Relaxed structures: VO

In VO, every V atom was replaced by Nb or Ta. Each began in the structure of VO, and the atoms and the lattice relaxed within its symmetry.

VO (R-3m), relaxed in SOGGA (VASP):
{"group": "R-3m", "cell": {"a": 2.621, "c": 8.576}, "sites": [["O", "3a", 0, 0, 0], ["V", "3b", 0, 0, 0.5]]}

VO (R-3m), relaxed in TPSS (VASP):
{"group": "R-3m", "cell": {"a": 2.651, "c": 8.668}, "sites": [["O", "3a", 0, 0, 0], ["V", "3b", 0, 0, 0.5]]}

VO (R-3m), relaxed in vdW-DF2 (SIESTA):
{"group": "R-3m", "cell": {"a": 2.746, "c": 8.82}, "sites": [["O", "3a", 0, 0, 0], ["V", "3b", 0, 0, 0.5]]}

NbO (R-3m), relaxed in r2SCAN (VASP):
{"group": "R-3m", "cell": {"a": 2.815, "c": 9.498}, "sites": [["Nb", "3b", 0, 0, 0.5], ["O", "3a", 0, 0, 0]]}

NbO (R-3m), relaxed in PBEsol (VASP):
{"group": "R-3m", "cell": {"a": 2.804, "c": 9.355}, "sites": [["Nb", "3b", 0, 0, 0.5], ["O", "3a", 0, 0, 0]]}

NbO (R-3m), relaxed in SOGGA (VASP):
{"group": "R-3m", "cell": {"a": 2.797, "c": 9.323}, "sites": [["Nb", "3b", 0, 0, 0.5], ["O", "3a", 0, 0, 0]]}

NbO (R-3m), relaxed in vdW-DF2 (SIESTA):
{"group": "R-3m", "cell": {"a": 2.905, "c": 9.771}, "sites": [["Nb", "3b", 0, 0, 0.5], ["O", "3a", 0, 0, 0]]}

TaO (R-3m), relaxed in r2SCAN (VASP):
{"group": "R-3m", "cell": {"a": 2.806, "c": 9.721}, "sites": [["O", "3a", 0, 0, 0], ["Ta", "3b", 0, 0, 0.5]]}

TaO (R-3m), relaxed in PBEsol (VASP):
{"group": "R-3m", "cell": {"a": 2.799, "c": 9.597}, "sites": [["O", "3a", 0, 0, 0], ["Ta", "3b", 0, 0, 0.5]]}

TaO (R-3m), relaxed in SOGGA (VASP):
{"group": "R-3m", "cell": {"a": 2.793, "c": 9.564}, "sites": [["O", "3a", 0, 0, 0], ["Ta", "3b", 0, 0, 0.5]]}

TaO (R-3m), relaxed in TPSS (VASP):
{"group": "R-3m", "cell": {"a": 2.818, "c": 9.679}, "sites": [["O", "3a", 0, 0, 0], ["Ta", "3b", 0, 0, 0.5]]}

TaO (R-3m), relaxed in vdW-DF2 (SIESTA):
{"group": "R-3m", "cell": {"a": 2.883, "c": 10.018}, "sites": [["O", "3a", 0, 0, 0], ["Ta", "3b", 0, 0, 0.5]]}

NbO (R-3m), held on the lattice of VO, relaxed in r2SCAN (VASP):
{"group": "R-3m", "cell": {"a": 2.648, "c": 8.655}, "sites": [["Nb", "3b", 0, 0, 0.5], ["O", "3a", 0, 0, 0]]}

NbO (R-3m), held on the lattice of VO, relaxed in PBEsol (VASP):
{"group": "R-3m", "cell": {"a": 2.63, "c": 8.584}, "sites": [["Nb", "3b", 0, 0, 0.5], ["O", "3a", 0, 0, 0]]}

NbO (R-3m), held on the lattice of VO, relaxed in SOGGA (VASP):
{"group": "R-3m", "cell": {"a": 2.621, "c": 8.576}, "sites": [["Nb", "3b", 0, 0, 0.5], ["O", "3a", 0, 0, 0]]}

NbO (R-3m), held on the lattice of VO, relaxed in vdW-DF2 (SIESTA):
{"group": "R-3m", "cell": {"a": 2.746, "c": 8.819}, "sites": [["Nb", "3b", 0, 0, 0.5], ["O", "3a", 0, 0, 0]]}
